Relaxed structures: Ga2AlP2As

In Ga2AlP2As, one Ga atom in 10 was replaced by Zn or Sn. All runs used one cell of 30 atoms, in which the atoms and the lattice relaxed.

Zn substituting for Ga in Ga2AlP2As (I-4m2), 1 in 10, relaxed in PBEsol (VASP):
30
Lattice="7.7789 -3.9191 0 -3.8805 -7.8201 0 -1.9492 5.8696 -8.2794" pbc="T T T"
P -3.886 -1.952 -6.933
P 0.009 -1.961 -6.926
P 3.895 -1.954 -6.943
P -0.007 1.95 -6.943
P 3.878 1.957 -6.926
Ga 1.952 -5.854 -5.579
Ga -1.945 -1.97 -5.579
Ga 1.957 -1.978 -5.576
Ga -1.946 1.958 -5.586
Ga 1.931 1.974 -5.576
As 1.944 -0.002 -4.151
As 1.944 -7.823 -4.146
As -1.901 -3.906 -4.137
As 1.908 -3.917 -4.137
As -1.936 -0.001 -4.146
Ga 0.002 -7.825 -2.67
Ga 3.914 -7.817 -2.71
Ga 3.872 -3.926 -2.71
Ga 0.006 0.001 -2.67
Zn 0.004 -3.912 -2.627
P 3.902 -9.765 -1.36
P 0.008 -5.877 -1.361
P 3.893 -5.871 -1.357
P 3.884 -1.978 -1.36
P 0 -1.947 -1.361
Al 1.953 -9.781 -0.001
Al -1.921 -5.871 -0.005
Al 1.934 -5.885 -0.005
Al 5.852 -5.857 -0.005
Al 1.929 -1.953 -0.005

Sn substituting for Ga in Ga2AlP2As (I-4m2), 1 in 10, relaxed in PBEsol (VASP):
30
Lattice="7.8453 -3.9267 0 -3.9267 -7.8616 0 -1.9593 5.8942 -8.3322" pbc="T T T"
Al -3.957 -0.005 -8.309
Al 0.021 -0.016 -8.307
Al 3.902 0.018 -8.307
Al 0.035 3.934 -8.309
P -3.924 -1.967 -6.978
P 0.007 -1.978 -6.973
P 3.94 -1.954 -6.987
P -0.016 1.956 -6.987
P 3.916 1.979 -6.973
Ga 1.974 -1.934 -5.656
Ga 1.949 1.936 -5.656
Ga 1.957 -5.937 -5.649
Ga -1.96 -1.923 -5.649
Ga -1.961 1.964 -5.622
As -2.094 -3.927 -4.253
As 2.091 -3.933 -4.253
As 1.947 -7.866 -4.165
As -1.95 0.006 -4.165
As 1.962 0.001 -4.172
Ga -0.011 -7.915 -2.723
Ga 3.877 -7.847 -2.68
Sn -0.002 -3.93 -2.708
Ga 3.965 -3.939 -2.68
Ga 0.007 0.055 -2.723
P 3.915 -9.804 -1.351
P 3.927 -1.983 -1.351
P -0.008 -6.029 -1.274
P 3.921 -5.893 -1.347
P 0.004 -1.831 -1.274
Al 1.958 -9.824 -0.001
